Relaxed structures: SbSe2

Sheets with different numbers of (0001) layers were taken from layered SbSe2, stacked as in the bulk. Each sheet stands free in vacuum, and its atoms and in-plane lattice relaxed.

SbSe2 (R-3m), relaxed in r2SCAN+D3(BJ) (our DFT code):
{"group": "R-3m", "cell": {"a": 3.841, "c": 37.428}, "sites": [["Sb", "3a", 0, 0, 0], ["Sb", "3b", 0, 0, 0.5], ["Se", "6c", 0, 0, 0.1222], ["Se", "6c", 0, 0, 0.289]]}

SbSe2 (R-3m), relaxed in rVV10 (our DFT code):
{"group": "R-3m", "cell": {"a": 3.975, "c": 35.983}, "sites": [["Sb", "3a", 0, 0, 0], ["Sb", "3b", 0, 0, 0.5], ["Se", "6c", 0, 0, 0.1195], ["Se", "6c", 0, 0, 0.286]]}

SbSe2 (R-3m), relaxed in LDA (CP2K) (doubtful: it relaxed to a cell whose proportions differ from the given one's by over 8%):
{"group": "R-3m", "cell": {"a": 3.862, "c": 34.539}, "sites": [["Sb", "3a", 0, 0, 0], ["Sb", "3b", 0, 0, 0.5], ["Se", "6c", 0, 0, 0.1185], ["Se", "6c", 0, 0, 0.2848]]}

A sheet of SbSe2 (R-3m), 1 layer, relaxed in r2SCAN+D3(BJ) (our DFT code):
3
Lattice="3.8363 0 0 -1.9182 3.3223 0 0 0 16.4071" pbc="T T F"
Se 1.918 1.107 6.543
Sb 0 0 8.204
Se 0 2.215 9.864

A sheet of SbSe2 (R-3m), 1 layer, relaxed in rVV10 (our DFT code):
3
Lattice="3.915 0 0 -1.9575 3.3905 0 0 0 16.4071" pbc="T T F"
Se 1.957 1.13 6.502
Sb 0 0 8.204
Se 0 2.26 9.905

A sheet of SbSe2 (R-3m), 1 layer, relaxed in LDA (CP2K):
3
Lattice="3.8033 0 0 -1.9017 3.2938 0 0 0 16.4071" pbc="T T F"
Se 1.902 1.098 6.548
Sb 0 0 8.204
Se 0 2.196 9.859

A sheet of SbSe2 (R-3m), 2 layers, relaxed in r2SCAN+D3(BJ) (our DFT code):
6
Lattice="3.8415 0 0 -1.9207 3.3268 0 0 0 22.4258" pbc="T T F"
Se 1.921 1.109 6.425
Sb 0 0 8.08
Se 0 2.218 9.741
Se 0 0 12.688
Sb 1.921 1.109 14.35
Se 0 2.218 16.008

A sheet of SbSe2 (R-3m), 2 layers, relaxed in rVV10 (our DFT code):
6
Lattice="3.9358 0 0 -1.9679 3.4085 0 0 0 22.4258" pbc="T T F"
Se 1.968 1.136 6.444
Sb 0 0 8.133
Se 0 2.272 9.84
Se 0 0 12.591
Sb 1.968 1.136 14.296
Se 0 2.272 15.99

A sheet of SbSe2 (R-3m), 2 layers, relaxed in LDA (CP2K):
6
Lattice="3.8181 0 0 -1.9091 3.3066 0 0 0 22.4258" pbc="T T F"
Se 1.909 1.102 6.573
Sb 0 0 8.224
Se 0 2.204 9.894
Se 0 0 12.538
Sb 1.909 1.102 14.204
Se 0 2.204 15.859

A sheet of SbSe2 (R-3m), 4 layers, relaxed in r2SCAN+D3(BJ) (our DFT code):
12
Lattice="3.8436 0 0 -1.9218 3.3287 0 0 0 34.4739" pbc="T T F"
Se 1.922 1.11 6.237
Sb 0 0 7.891
Se 0 2.219 9.55
Se 0 0 12.457
Sb 1.922 1.11 14.119
Se 0 2.219 15.78
Se 0 0 18.691
Sb 0 2.219 20.35
Se 1.922 1.11 22.008
Se 0 2.219 24.938
Sb 0 0 26.599
Se 1.922 1.11 28.257

A sheet of SbSe2 (R-3m), 4 layers, relaxed in rVV10 (our DFT code):
12
Lattice="3.9523 0 0 -1.9762 3.4228 0 0 0 34.4739" pbc="T T F"
Se 1.976 1.141 6.451
Sb 0 0 8.133
Se 0 2.282 9.841
Se 0 0 12.49
Sb 1.976 1.141 14.193
Se 0 2.282 15.896
Se 0 0 18.544
Sb 0 2.282 20.251
Se 1.976 1.141 21.951
Se 0 2.282 24.68
Sb 0 0 26.379
Se 1.976 1.141 28.067

A sheet of SbSe2 (R-3m), 4 layers, relaxed in LDA (CP2K):
12
Lattice="3.8372 0 0 -1.9186 3.3231 0 0 0 34.4739" pbc="T T F"
Se 1.919 1.108 6.829
Sb 0 0 8.473
Se 0 2.215 10.147
Se 0 0 12.643
Sb 1.919 1.108 14.312
Se 0 2.215 15.982
Se 0 0 18.45
Sb 0 2.215 20.13
Se 1.919 1.108 21.798
Se 0 2.215 24.38
Sb 0 0 26.042
Se 1.919 1.108 27.69
